Relaxed structures: CdSe

Films of CdSe with (001) faces were cut to different thicknesses. Each has the bulk's composition, and bare surfaces. The in-plane lattice was held at the bulk's, and all atoms relaxed.

The (001) surface of CdSe (P42/mnm), 4.3 Å film, relaxed in HSE06:
8
Lattice="7.4761 0 0 0 7.4761 0 0 0 15.161" pbc="T T F"
Se 2.405 2.405 6.258
Se 5.071 5.071 6.258
Cd 4.879 2.597 7.13
Cd 2.597 4.879 7.13
Cd 1.141 1.141 8.031
Cd 6.335 6.335 8.031
Se 6.143 1.333 8.903
Se 1.333 6.143 8.903

The (001) surface of CdSe (P42/mnm), 4.3 Å film, relaxed in PBEsol:
8
Lattice="7.4044 0 0 0 7.4044 0 0 0 15.161" pbc="T T F"
Se 2.384 2.384 6.243
Se 5.021 5.021 6.243
Cd 4.826 2.579 7.162
Cd 2.579 4.826 7.162
Cd 1.123 1.123 7.999
Cd 6.281 6.281 7.999
Se 6.086 1.318 8.918
Se 1.318 6.086 8.918

The (001) surface of CdSe (P42/mnm), 4.3 Å film, relaxed in r2SCAN:
8
Lattice="7.4488 0 0 0 7.4488 0 0 0 15.161" pbc="T T F"
Se 2.385 2.385 6.241
Se 5.063 5.063 6.241
Cd 4.858 2.591 7.128
Cd 2.591 4.858 7.128
Cd 1.134 1.134 8.033
Cd 6.315 6.315 8.033
Se 6.11 1.339 8.92
Se 1.339 6.11 8.92

The (001) surface of CdSe (P42/mnm), 6.5 Å film, relaxed in HSE06:
12
Lattice="7.4761 0 0 0 7.4761 0 0 0 17.322" pbc="T T F"
Se 2.317 2.317 6.333
Se 5.159 5.159 6.333
Cd 4.863 2.613 6.888
Cd 2.613 4.863 6.888
Se 6.193 1.283 8.661
Cd 1.481 1.481 8.661
Cd 5.995 5.995 8.661
Se 1.283 6.193 8.661
Cd 4.863 2.613 10.434
Cd 2.613 4.863 10.434
Se 2.317 2.317 10.989
Se 5.159 5.159 10.989

The (001) surface of CdSe (P42/mnm), 6.5 Å film, relaxed in PBEsol:
12
Lattice="7.4044 0 0 0 7.4044 0 0 0 17.322" pbc="T T F"
Se 2.289 2.289 6.335
Se 5.115 5.115 6.335
Cd 4.808 2.596 6.942
Cd 2.596 4.808 6.942
Se 6.155 1.25 8.661
Cd 1.486 1.486 8.661
Cd 5.918 5.918 8.661
Se 1.25 6.155 8.661
Cd 4.808 2.596 10.38
Cd 2.596 4.808 10.38
Se 2.289 2.289 10.987
Se 5.115 5.115 10.987

The (001) surface of CdSe (P42/mnm), 6.5 Å film, relaxed in r2SCAN:
12
Lattice="7.4488 0 0 0 7.4488 0 0 0 17.322" pbc="T T F"
Se 2.297 2.297 6.321
Se 5.152 5.152 6.321
Cd 4.84 2.609 6.896
Cd 2.609 4.84 6.896
Se 6.171 1.278 8.661
Cd 1.483 1.483 8.661
Cd 5.966 5.966 8.661
Se 1.278 6.171 8.661
Cd 4.84 2.609 10.426
Cd 2.609 4.84 10.426
Se 2.297 2.297 11.001
Se 5.152 5.152 11.001

The (001) surface of CdSe (P42/mnm), 8.6 Å film, relaxed in HSE06:
16
Lattice="7.4761 0 0 0 7.4761 0 0 0 19.483" pbc="T T F"
Se 2.333 2.333 6.285
Se 5.143 5.143 6.285
Cd 4.847 2.629 6.969
Cd 2.629 4.847 6.969
Cd 1.397 1.397 8.504
Cd 6.079 6.079 8.504
Se 6.16 1.316 8.727
Se 1.316 6.16 8.727
Se 2.422 2.422 10.756
Se 5.054 5.054 10.756
Cd 5.135 2.341 10.979
Cd 2.341 5.135 10.979
Cd 1.109 1.109 12.514
Cd 6.367 6.367 12.514
Se 6.071 1.405 13.198
Se 1.405 6.071 13.198

The (001) surface of CdSe (P42/mnm), 8.6 Å film, relaxed in PBEsol:
16
Lattice="7.4044 0 0 0 7.4044 0 0 0 19.483" pbc="T T F"
Se 2.305 2.305 6.3
Se 5.099 5.099 6.3
Cd 4.79 2.615 7.031
Cd 2.615 4.79 7.031
Cd 1.396 1.396 8.518
Cd 6.008 6.008 8.518
Se 6.114 1.29 8.743
Se 1.29 6.114 8.743
Se 2.412 2.412 10.74
Se 4.992 4.992 10.74
Cd 5.098 2.306 10.965
Cd 2.306 5.098 10.965
Cd 1.087 1.087 12.452
Cd 6.317 6.317 12.452
Se 6.007 1.397 13.183
Se 1.397 6.007 13.183

The (001) surface of CdSe (P42/mnm), 8.6 Å film, relaxed in r2SCAN:
16
Lattice="7.4488 0 0 0 7.4488 0 0 0 19.483" pbc="T T F"
Se 2.313 2.313 6.268
Se 5.136 5.136 6.268
Cd 4.822 2.627 6.976
Cd 2.627 4.822 6.976
Cd 1.394 1.394 8.498
Cd 6.055 6.055 8.498
Se 6.133 1.316 8.733
Se 1.316 6.133 8.733
Se 2.409 2.409 10.75
Se 5.04 5.04 10.75
Cd 5.118 2.331 10.985
Cd 2.331 5.118 10.985
Cd 1.098 1.098 12.507
Cd 6.351 6.351 12.507
Se 6.037 1.411 13.215
Se 1.411 6.037 13.215

The (001) surface of CdSe (P42/mnm), 10.8 Å film, relaxed in HSE06:
20
Lattice="7.4761 0 0 0 7.4761 0 0 0 21.644" pbc="T T F"
Se 2.323 2.323 6.296
Se 5.153 5.153 6.296
Cd 4.847 2.629 6.924
Cd 2.629 4.847 6.924
Cd 1.406 1.406 8.541
Cd 6.07 6.07 8.541
Se 6.163 1.313 8.676
Se 1.313 6.163 8.676
Se 2.372 2.372 10.822
Cd 5.072 2.405 10.822
Cd 2.405 5.072 10.822
Se 5.104 5.104 10.822
Se 6.163 1.313 12.968
Se 1.313 6.163 12.968
Cd 1.406 1.406 13.102
Cd 6.07 6.07 13.102
Cd 4.847 2.629 14.72
Cd 2.629 4.847 14.72
Se 2.323 2.323 15.348
Se 5.153 5.153 15.348

The (001) surface of CdSe (P42/mnm), 10.8 Å film, relaxed in PBEsol:
20
Lattice="7.4044 0 0 0 7.4044 0 0 0 21.644" pbc="T T F"
Se 2.296 2.296 6.32
Se 5.109 5.109 6.32
Cd 4.791 2.614 7
Cd 2.614 4.791 7
Cd 1.404 1.404 8.561
Cd 6 6 8.561
Se 6.117 1.287 8.706
Se 1.287 6.117 8.706
Se 2.353 2.353 10.822
Cd 5.026 2.379 10.822
Cd 2.379 5.026 10.822
Se 5.052 5.052 10.822
Se 6.117 1.287 12.938
Se 1.287 6.117 12.938
Cd 1.404 1.404 13.083
Cd 6 6 13.083
Cd 4.791 2.614 14.643
Cd 2.614 4.791 14.643
Se 2.296 2.296 15.324
Se 5.109 5.109 15.324

The (001) surface of CdSe (P42/mnm), 10.8 Å film, relaxed in r2SCAN:
20
Lattice="7.4488 0 0 0 7.4488 0 0 0 21.644" pbc="T T F"
Se 2.303 2.303 6.278
Se 5.146 5.146 6.278
Cd 4.823 2.626 6.928
Cd 2.626 4.823 6.928
Cd 1.404 1.404 8.534
Cd 6.045 6.045 8.534
Se 6.136 1.312 8.679
Se 1.312 6.136 8.679
Se 2.353 2.353 10.822
Cd 5.048 2.401 10.822
Cd 2.401 5.048 10.822
Se 5.096 5.096 10.822
Se 6.136 1.312 12.965
Se 1.312 6.136 12.965
Cd 1.404 1.404 13.11
Cd 6.045 6.045 13.11
Cd 4.823 2.626 14.716
Cd 2.626 4.823 14.716
Se 2.303 2.303 15.366
Se 5.146 5.146 15.366
